Relaxed structures: LaCo2C2

One point defect at a time was put into LaCo2C2: C vacancy; La vacancy. The perfect cell has 25 atoms. Its lattice was held, and the atoms relaxed.

LaCo2C2 (I4/mmm), relaxed in PBEsol (VASP):
{"group": "I4/mmm", "cell": {"a": 3.334, "c": 10.611}, "sites": [["C", "4e", 0, 0, 0.342], ["Co", "4d", 0, 0.5, 0.25], ["La", "2a", 0, 0, 0]]}

A neutral C vacancy in LaCo2C2 (I4/mmm), 25-atom cell, relaxed in PBEsol (VASP):
{"group": "I4", "cell": {"a": 7.455, "c": 10.611}, "sites": [["C", "2a", 0, 0, 0.8532], ["C", "8c", 0.0977, 0.7015, 0.3617], ["C", "8c", 0.1045, 0.7007, 0.0401], ["Co", "4b", 0, 0.5, 0.453], ["Co", "8c", 0.0958, 0.2002, 0.9494], ["Co", "8c", 0.1039, 0.2035, 0.446], ["La", "2a", 0, 0, 0.2006], ["La", "8c", 0.1023, 0.6957, 0.7022]]}

A neutral La vacancy in LaCo2C2 (I4/mmm), 25-atom cell, relaxed in PBEsol (VASP):
{"group": "I4/m", "cell": {"a": 7.455, "c": 10.611}, "sites": [["C", "4e", 0, 0, 0.3409], ["C", "16i", 0.1008, 0.6972, 0.1602], ["Co", "4d", 0, 0.5, 0.25], ["Co", "16i", 0.0991, 0.1992, 0.2512], ["La", "8h", 0.1483, 0.6841, 0.5]]}
